Computed properties of TiIrO4 (I41md)

TiIrO4 was modelled from RuIrO4 (I41md) by replacing Ru by Ti.

r2SCAN: meta-GGA DFT (our DFT code), gave the structure
HSE06: hybrid DFT (our DFT code), relaxed for itself
MACE-MPA-0: machine-learned potential, relaxed for itself
MS-PBEl: meta-GGA DFT (VASP), relaxed for itself

Computing times, on virtual CPUs of a shared AMD EPYC server
Method | k-points | One run
r2SCAN (our DFT code) | 7×7×7 | 54 s on 1 CPU
r2SCAN+D3(BJ) (our DFT code) | 7×7×7 | 37 s on 1 CPU
MS-PBEl (VASP) | 7×7×7 | not given
HSE06 (our DFT code) | 7×7×7 | 57 s on 6 CPUs
MACE-MPA-0 | n/a | under 1 s on 1 CPU
One run is the wall time to compute the 12-atom cell from scratch, at fixed geometry with those k-points, plus any analysis of its bands, orbitals and charges, which differs between methods.

HSE06 tends to make a metal's bands too wide and its moments too large, so a GGA is often nearer to measurement. MS-PBEl is a meta-GGA “made simple”, meant for molecules on metals. The density of states is a broadened average over interpolated bands, and can be 20% or more from the value at the Fermi level itself. A review of the runs doubts the density of states, as the average over energy may be far from the value at the Fermi level itself, and can even change the other way.

The crystal is tetragonal (I41md). Its primitive cell in extended XYZ format, in Å:
12
Lattice="-3.254 3.254 3.0019 3.254 -3.254 3.0019 3.254 3.254 -3.0019" pbc="T T T"
O 0 1.295 3.024
O 1.959 0 1.523
O 3.254 1.959 0.023
O 4.549 0 1.523
O 3.254 -1.96 2.949
O -1.294 3.254 1.448
O 3.254 1.96 2.949
O 1.294 3.254 1.448
Ti 0 0 4.536
Ti 0 3.254 0.034
Ir 0 0 1.491
Ir 0 3.254 2.992

Property | r2SCAN | HSE06 | MACE-MPA-0 | MS-PBEl
Formation energy (eV/atom) | −2.063 | −1.905 | −1.989 | −1.751
Volume per atom (Å³) | 10.59 | 10.46 | 10.99 | 10.81
Bulk modulus (GPa) | 264 | n/a | 216 | n/a
Density of states within 0.4 eV of E_F (states/eV per atom) | 0.41 | 0.28 | n/a | 0.42
Shear modulus (GPa) | 92 | n/a | 65 | n/a
Debye temperature from elasticity (K) | 517 | n/a | 439 | n/a

It has no band gap in r2SCAN, and the states at the Fermi level are mainly Ir d and O p. It has none in HSE06 either.

At 0 K, PBEsol in our DFT code finds no imaginary vibration at the zone centre.